Computed properties of CAtN (R3m)

This crystal was derived from CIN (R3m) by replacing I by At.

Method
VASP relaxed the cell in HSE06+D3, with PBE PAW potentials (C, N, At), a 520 eV cutoff, Gaussian smearing of 0.02 eV, 25% exact exchange screened at 0.2 1/Å, and energies, forces and stresses corrected to twice the k-points along each axis by r2SCAN's change. A copy was also relaxed with r2SCAN+D3(BJ) (our DFT code) and r2SCAN+D3(BJ)+SOC (our DFT code).

Computing times, on virtual CPUs of a shared AMD EPYC server
Method | k-points | One run
HSE06+D3 (VASP) | 4×4×4 | not given
r2SCAN+D3(BJ) (our DFT code) | 7×7×7 | 31 s on 1 CPU
TASK (VASP) | 7×7×7 | not given
r2SCAN+D3(BJ)+SOC (our DFT code) | 7×7×7 | 62 s on 1 CPU
HISS+SOC (our DFT code) | 4×4×4 | 4.8 min on 2 CPUs
HSE06+BSE (VASP) | 9×9×9 | not given
One run is the wall time to compute the 3-atom cell from scratch, at fixed geometry with those k-points, plus any analysis of its bands, orbitals and charges, which differs between methods. Semilocal runs correct the energies, forces and stresses of HSE06+D3 (VASP) and HISS+SOC (our DFT code) for a coarse k-mesh, and a single run's time leaves them out. The time of a method with +BSE in its name includes its semilocal bands and screening, but not the run whose gap it borrows.

The formation energy's elemental references include diamond-cubic C. Spin-orbit coupling splits the 6p bands of At by 2 eV or more, so the gaps, masses and densities of states of a method without it are rough. HSE06+D3 (VASP): In tests on layered crystals, this functional mostly had a layer's own lattice within 1%, but put the layers 2 to 3% too far apart. The HSE06+D3 k-mesh is coarse, which can put its gap about 0.05 eV off.

Structure
data_CAtN
_symmetry_space_group_name_H-M 'R3m'
_symmetry_Int_Tables_number 160
_cell_length_a 7.222
_cell_length_b 7.222
_cell_length_c 5.849
_cell_angle_alpha 90
_cell_angle_beta 90
_cell_angle_gamma 120
loop_
_atom_site_label
_atom_site_fract_x
_atom_site_fract_y
_atom_site_fract_z
C1 0 0 0.9918
N1 0 0 0.794
At1 0 0 0.3594

Properties
Method | Band gap (eV) | Formation energy (eV/atom) | Volume per atom (Å³) | Harmonic-mean electron mass (m_e)
HSE06+D3 | 5.10 | n/a | 29.35 | n/a
r2SCAN+D3(BJ) | 4.04 | 0.421 | 27.10 | n/a
r2SCAN+D3(BJ)+SOC | 2.80 | 0.573 | 27.10 | 0.881

In HSE06+D3 the valence edge is mainly At p; the conduction edge is mainly At p. Excitons were added by the Bethe-Salpeter equation (HSE06+BSE, in VASP), on PBEsol bands moved rigidly to the gap of HSE06+D3. In tests, such excitons' binding energies lay up to 35% above those of published calculations. The ions are held still. In a polar crystal their screening weakens the real binding, at times severalfold if it is well under 1 eV. The equation's k-mesh and limited bands can put its refractive index 5% off, or 10% near the absorption edge. HSE06's gap is often 1 to 3 eV too narrow in a wide-gap crystal, and about 1 eV in a thin film, which puts the excitons too low by as much, and an index up to 15% too high. In HSE06+BSE, the lowest direct exciton's binding energy is 1.53 eV, the lowest bright exciton's energy is 4.47 eV and the mean refractive index at 589 nm is 2.08. The binding energy counts from the smallest direct gap, and that exciton is dark or weak.

Stability
At 0 K, rVV10 in our DFT code finds no imaginary vibration at the zone centre. In r2SCAN+D3(BJ) it is unstable against its elements.